Relaxed structures: Sc3AsS2

In Sc3AsS2, a fraction x of the As atoms was replaced by P. Every composition used one cell of 12 atoms with 2 of these sites, and the atoms and the lattice relaxed.

Sc3AsS2 (C2/m), relaxed in r2SCAN (our DFT code):
{"group": "C2/m", "cell": {"a": 6.498, "b": 3.753, "c": 9.162, "beta": 90.01}, "sites": [["As", "2c", 0, 0, 0.5], ["S", "4i", 0.1667, 0.5, 0.162], ["Sc", "2a", 0, 0, 0], ["Sc", "4i", 0.1667, 0.5, 0.6715]]}

Sc3AsS2 (C2/m), relaxed in PBEsol (our DFT code):
{"group": "C2/m", "cell": {"a": 6.418, "b": 3.708, "c": 9.053, "beta": 90.02}, "sites": [["As", "2c", 0, 0, 0.5], ["S", "4i", 0.1667, 0.5, 0.162], ["Sc", "2a", 0, 0, 0], ["Sc", "4i", 0.1667, 0.5, 0.674]]}

Sc3AsS2 (C2/m), relaxed in BEEF-vdW (VASP):
{"group": "C2/m", "cell": {"a": 6.524, "b": 3.769, "c": 9.213, "beta": 90.02}, "sites": [["As", "2c", 0, 0, 0.5], ["S", "4i", 0.1667, 0.5, 0.1618], ["Sc", "2a", 0, 0, 0], ["Sc", "4i", 0.1666, 0.5, 0.6719]]}

Sc3AsS2 (C2/m), relaxed in r2SCAN+rVV10 (our DFT code):
{"group": "C2/m", "cell": {"a": 6.478, "b": 3.742, "c": 9.132, "beta": 90.02}, "sites": [["As", "2c", 0, 0, 0.5], ["S", "4i", 0.1667, 0.5, 0.162], ["Sc", "2a", 0, 0, 0], ["Sc", "4i", 0.1667, 0.5, 0.6719]]}

Sc3AsS2 (C2/m), relaxed in HSE06 (our DFT code):
{"group": "C2/m", "cell": {"a": 6.476, "b": 3.741, "c": 9.123, "beta": 90.01}, "sites": [["As", "2c", 0, 0, 0.5], ["S", "4i", 0.1667, 0.5, 0.1619], ["Sc", "2a", 0, 0, 0], ["Sc", "4i", 0.1666, 0.5, 0.6722]]}

Sc6AsPS4 (C2/m), relaxed in PBEsol (our DFT code):
{"group": "C2/m", "cell": {"a": 19.113, "b": 3.687, "c": 6.392, "beta": 109.5}, "sites": [["As", "2d", 0, 0.5, 0.5], ["P", "2a", 0, 0, 0], ["S", "4i", 0.1676, 0, 0.5006], ["S", "4i", 0.169, 0.5, 0.0028], ["Sc", "4i", 0.0832, 0.5, 0.2429], ["Sc", "4i", 0.0851, 0, 0.7591], ["Sc", "4i", 0.2499, 0.5, 0.7498]]}

Sc6AsPS4 (C2/m), relaxed in BEEF-vdW (VASP):
{"group": "C2/m", "cell": {"a": 19.442, "b": 3.745, "c": 6.496, "beta": 109.46}, "sites": [["As", "2d", 0, 0.5, 0.5], ["P", "2a", 0, 0, 0], ["S", "4i", 0.1679, 0, 0.5008], ["S", "4i", 0.169, 0.5, 0.0028], ["Sc", "4i", 0.0816, 0.5, 0.2398], ["Sc", "4i", 0.0838, 0, 0.7594], ["Sc", "4i", 0.25, 0, 0.2492]]}

Sc6AsPS4 (C2/m), relaxed in r2SCAN+rVV10 (our DFT code):
{"group": "C2/m", "cell": {"a": 19.292, "b": 3.721, "c": 6.451, "beta": 109.5}, "sites": [["As", "2d", 0, 0.5, 0.5], ["P", "2a", 0, 0, 0], ["S", "4i", 0.1678, 0, 0.5009], ["S", "4i", 0.1689, 0.5, 0.0027], ["Sc", "4i", 0.0824, 0.5, 0.2423], ["Sc", "4i", 0.0842, 0, 0.7579], ["Sc", "4i", 0.2499, 0.5, 0.7502]]}

Sc6AsPS4 (C2/m), relaxed in HSE06 (our DFT code):
{"group": "C2/m", "cell": {"a": 19.267, "b": 3.719, "c": 6.45, "beta": 109.49}, "sites": [["As", "2d", 0, 0.5, 0.5], ["P", "2a", 0, 0, 0], ["S", "4i", 0.1681, 0, 0.501], ["S", "4i", 0.1687, 0.5, 0.0027], ["Sc", "4i", 0.0823, 0.5, 0.2413], ["Sc", "4i", 0.0843, 0, 0.7589], ["Sc", "4i", 0.2499, 0, 0.2474]]}

Sc3PS2 (C2/m), relaxed in r2SCAN (our DFT code):
{"group": "C2/m", "cell": {"a": 6.429, "b": 3.714, "c": 9.092, "beta": 90.01}, "sites": [["P", "2c", 0, 0, 0.5], ["S", "4i", 0.1667, 0.5, 0.1644], ["Sc", "2a", 0, 0, 0], ["Sc", "4i", 0.1666, 0.5, 0.6615]]}

Sc3PS2 (C2/m), relaxed in PBEsol (our DFT code):
{"group": "C2/m", "cell": {"a": 6.351, "b": 3.669, "c": 8.975, "beta": 90.01}, "sites": [["P", "2c", 0, 0, 0.5], ["S", "4i", 0.1667, 0.5, 0.1649], ["Sc", "2a", 0, 0, 0], ["Sc", "4i", 0.1666, 0.5, 0.6634]]}

Sc3PS2 (C2/m), relaxed in BEEF-vdW (VASP):
{"group": "C2/m", "cell": {"a": 6.447, "b": 3.724, "c": 9.13, "beta": 90.01}, "sites": [["P", "2c", 0, 0, 0.5], ["S", "4i", 0.1667, 0.5, 0.1646], ["Sc", "2a", 0, 0, 0], ["Sc", "4i", 0.1667, 0.5, 0.6599]]}
